Computed properties of Cs2CuCoF6 (Fm-3m)

Cs2CuCoF6 was built from Rb2AgCoF6 (Fm-3m) by replacing Rb by Cs, then replacing Ag by Cu.

Method
We optimised the atoms and lattice with plane-wave PBEsol in VASP, keeping the symmetry. We then ran TPSS (VASP) on the result. For comparison we relaxed it with the machine-learned potential PET-OMat-S.

Computing times, on virtual CPUs of a shared server
Method | k-points | Work | Runs | Total CPU time
PBEsol (VASP) | 6×6×6 | 6 cells of 10 atoms, relaxed | 48 | 7.3 h
TPSS (VASP) | 6×6×6 | 6 cells of 10 atoms, fixed geometry | 21 | 4.5 h
PET-OMat-S | n/a | 6 cells of 10 atoms, relaxed, some with phonons and elastic constants | 77 | 0.4 min
This crystal was computed as one of a series. A total includes any relaxation, mostly from another method's geometry, and further runs for band edges, spin states, other properties or references, whose cells and meshes can differ.

A machine-learned potential finds that this structure, once disturbed, distorts and gains at least 50 meV per atom. PBEsol often misses the gap of magnetic compounds like this one. The density of states is a broadened average over interpolated bands, and can be 20% or more from the value at the Fermi level itself. The spins were started parallel, and another order may lie lower.

Structure
data_Cs2CuCoF6
_symmetry_space_group_name_H-M 'Fm-3m'
_symmetry_Int_Tables_number 225
_cell_length_a 8.371
_cell_length_b 8.371
_cell_length_c 8.371
_cell_angle_alpha 90
_cell_angle_beta 90
_cell_angle_gamma 90
loop_
_atom_site_label
_atom_site_fract_x
_atom_site_fract_y
_atom_site_fract_z
F1 0 0 0.2406
Co1 0 0 0
Cs1 0.25 0.25 0.25
Cu1 0 0 0.5

Properties
Property | PBEsol | PET-OMat-S | TPSS
Formation energy (eV/atom) | −2.077 | n/a | n/a
Spin moment per atom (μB) | 0.27 | n/a | 0.37
Volume per atom (Å³) | 14.66 | 15.63 | n/a
Density of states at E_F (states/eV per atom) | 1.09 | n/a | 1.34

It has no band gap in PBEsol, and the states at the Fermi level are mainly Co d and Cu d.

Stability
At 0 K, PET-OMat-S finds it unstable, with imaginary vibration at the zone centre (down to 193i cm⁻¹).